Crystal record: Ag5Co2S4Br (Imm2)

This crystal was modelled from Na5Co2S4Br (I4mm) by replacing Na by Ag.

Structure relaxed by PBEsol in the program VASP. Relaxed separately: the machine-learned potential PET-OMat-S.

Computing times, on virtual CPUs of a shared Intel Xeon server
Method | k-points | One run
PBEsol (VASP) | 6×6×6 | 2.7 min on 16 CPUs
r2SCAN (VASP) | 6×6×6 | 7.5 min on 16 CPUs
HSE06 (VASP) | 3×3×3 | 26 min on 16 CPUs
PET-OMat-S | n/a | under 1 s on 1 CPU
One run is the wall time to compute the 12-atom cell from scratch, at fixed geometry with those k-points, plus any analysis of its bands, orbitals and charges, which differs between methods.

A machine-learned potential finds that this structure, once disturbed, distorts and gains at least 55 meV per atom. The relaxed crystal lies within 0.1 Å of the higher symmetry I4mm. In a test of crystals so near a higher symmetry, about one in twenty had stopped over 1 meV per atom short of its minimum. The formation energy's elemental references include the Br2 molecule and the S8 molecule. The density of states is a broadened average over interpolated bands, and can be 20% or more from the value at the Fermi level itself. Bulk Ag5Co2S4Br was computed with one antiparallel order, which can lower its symmetry. At its relaxed geometry under PBEsol, the parallel order ends about 60 meV per magnetic atom higher, and no other order was tried.

data_Ag5Co2S4Br
_symmetry_space_group_name_H-M 'Imm2'
_symmetry_Int_Tables_number 44
_cell_length_a 8.434
_cell_length_b 8.46
_cell_length_c 6.008
_cell_angle_alpha 90
_cell_angle_beta 90
_cell_angle_gamma 90
loop_
_atom_site_label
_atom_site_fract_x
_atom_site_fract_y
_atom_site_fract_z
Ag1 0 0 0.0163
Ag2 0.274 0.2735 0.1394
S1 0 0.3059 0.9411
S2 0.3066 0 0.9409
Co1 0 0.5 0.1872
Co2 0.5 0 0.1904
Br1 0 0 0.4704

At 0 K, PET-OMat-S finds it unstable, with imaginary vibration at the zone centre (down to 113i cm⁻¹).

Formation energy (eV/atom): PBEsol gives −0.072, PET-OMat-S gives −0.071
Volume per atom (Å³): PBEsol gives 17.86, PET-OMat-S gives 19.19
Density of states within 0.4 eV of E_F (states/eV per atom): PBEsol gives 0.53

It has no band gap in PBEsol, and the states at the Fermi level are mainly Co d. Local-orbital LDA in the program SIESTA disagrees on the density of states within 0.4 eV of E_F, giving 0.68 states/eV per atom. r2SCAN in the program VASP disagrees on the band gap, giving 0.26 eV. PBEsol+DMFT in the program w2dynamics has no result, as its moments came out too far above those with which the cell was relaxed.